Relaxed structures: LaY5As6

One point defect at a time was put into LaY5As6: Y vacancy (site 2 of 3); He interstitial. The perfect cell has 36 atoms. Its lattice was held, and the atoms relaxed.

A neutral Y vacancy (site 2 of 3) in LaY5As6 (C2/m), 36-atom cell, relaxed in r2SCAN:
35
Lattice="1.1994 -6.2488 6.8013 1.1994 6.2488 6.8013 -9.6236 0 6.8005" pbc="T T T"
Y -1.204 -2.081 3.401
Y -4.8 -0.029 3.428
Y -1.204 2.058 3.401
As -0.028 -4.13 5.078
As 0.027 -0.006 5.083
Y -2.424 -4.161 6.824
Y 1.2 -2.087 6.804
La -2.469 -0.023 6.821
Y -6.016 2.07 6.801
Y -2.409 4.162 6.799
As -1.181 -2.129 8.543
As -1.181 2.119 8.524
As -4.785 4.133 8.523
As -1.236 6.242 8.52
As -4.744 -4.151 8.589
As -4.868 0.05 8.583
Y -3.639 -2.057 10.193
Y -7.232 -0.029 10.173
Y -0.005 0.003 10.202
Y -3.634 2.09 10.231
As -5.964 -6.199 11.82
As -6.089 2.098 11.814
As -2.372 4.098 11.829
As -2.431 -4.116 11.878
As -6.047 -2.116 11.88
As 1.172 -2.129 11.861
As -2.35 0.006 11.883
La -4.816 0.071 13.602
Y -8.408 2.088 13.579
La -8.364 6.225 13.582
As -7.202 -4.116 15.327
As -7.283 0.006 15.321
As -7.261 4.098 15.375
Y -5.994 -2.057 17.012
Y -5.999 2.09 16.974

A neutral Y vacancy (site 2 of 3) in LaY5As6 (C2/m), 36-atom cell, relaxed in PBEsol:
35
Lattice="1.1837 -6.164 6.7131 1.1837 6.164 6.7131 -9.4924 0 6.7114" pbc="T T T"
Y -1.187 -2.05 3.356
Y -4.732 -0.02 3.37
Y -1.187 2.026 3.356
As -0.025 -4.076 5.012
As 0.024 -0.008 5.021
Y -2.386 -4.105 6.732
Y 1.184 -2.06 6.72
La -2.433 -0.024 6.727
Y -5.934 2.052 6.712
Y -2.375 4.104 6.706
As -1.167 -2.098 8.431
As -4.819 0.026 8.449
As -1.166 2.088 8.413
As -4.72 4.08 8.412
As -1.216 6.156 8.405
As -4.693 -4.072 8.463
Y -3.584 -2.022 10.065
Y -7.136 -0.02 10.054
Y -0.004 0.001 10.069
Y -3.584 2.048 10.081
As -5.865 -6.138 11.688
As -2.399 -4.063 11.719
As -5.963 -2.084 11.725
As 1.16 -2.098 11.707
As -2.321 0.009 11.728
As -5.99 2.092 11.674
As -2.364 4.041 11.677
La -4.75 0.066 13.425
Y -8.298 2.059 13.405
La -8.25 6.14 13.41
As -7.101 -4.063 15.131
As -7.179 0.009 15.122
As -7.136 4.041 15.173
Y -5.916 -2.022 16.785
Y -5.916 2.048 16.769

A neutral He interstitial in LaY5As6 (C2/m), 36-atom cell, relaxed in r2SCAN:
37
Lattice="1.1994 -6.2488 6.8013 1.1994 6.2488 6.8013 -9.6236 0 6.8005" pbc="T T T"
Y -1.212 -2.055 3.397
Y -4.796 0 3.397
Y -1.212 2.055 3.397
As -0.068 -4.055 5.086
As -7.085 0 5.092
As 0.048 0 5.066
As -0.068 4.055 5.086
Y -2.413 -4.151 6.797
Y -6.006 -2.083 6.797
Y 1.191 -2.081 6.794
La -2.412 0 6.796
Y -6.006 2.083 6.797
Y 1.191 2.081 6.794
Y -2.413 4.151 6.797
As -4.787 -4.117 8.534
As -1.187 -2.125 8.536
As -4.863 0 8.532
As -1.187 2.125 8.536
As -4.787 4.117 8.534
Y -7.199 -4.143 10.184
Y -3.614 -2.064 10.201
Y -7.22 0 10.198
Y -0.049 0 10.183
Y -3.614 2.064 10.201
Y -7.199 4.143 10.184
As -2.437 -4.12 11.865
As -6.043 -2.124 11.868
As -2.364 0 11.88
As -6.043 2.124 11.868
As -2.437 4.12 11.865
La -4.819 0 13.604
As -7.196 -4.128 15.325
As -7.284 0 15.301
As -0.056 0 15.312
As -7.196 4.128 15.325
He -7.215 0 18.002
La -7.223 0 20.395

A neutral He interstitial in LaY5As6 (C2/m), 36-atom cell, relaxed in PBEsol:
37
Lattice="1.1837 -6.164 6.7131 1.1837 6.164 6.7131 -9.4924 0 6.7114" pbc="T T T"
Y -1.197 -2.018 3.347
Y -1.197 2.018 3.347
Y -4.726 0 3.35
As -0.069 -3.999 5.014
As -6.984 0 5.025
As 0.046 0 5.004
As -0.069 3.999 5.014
Y -2.382 -4.092 6.707
Y -5.923 -2.059 6.709
Y 1.176 -2.055 6.707
La -2.378 0 6.708
Y -5.923 2.059 6.709
Y 1.176 2.055 6.707
Y -2.382 4.092 6.707
As -4.72 -4.064 8.424
As -1.172 -2.096 8.424
As -4.795 0 8.416
As -1.172 2.096 8.424
As -4.72 4.064 8.424
Y -0.051 0 10.05
Y -7.101 -4.091 10.053
Y -3.564 -2.03 10.068
Y -7.121 0 10.064
Y -3.564 2.03 10.068
Y -7.101 4.091 10.053
As -2.401 -4.067 11.708
As -5.959 -2.091 11.714
As -2.334 0 11.73
As -5.959 2.091 11.714
As -2.401 4.067 11.708
La -4.753 0 13.428
As -7.098 -4.075 15.126
As -7.181 0 15.108
As -0.053 0 15.104
As -7.098 4.075 15.126
He -7.112 0 17.794
La -7.122 0 20.121
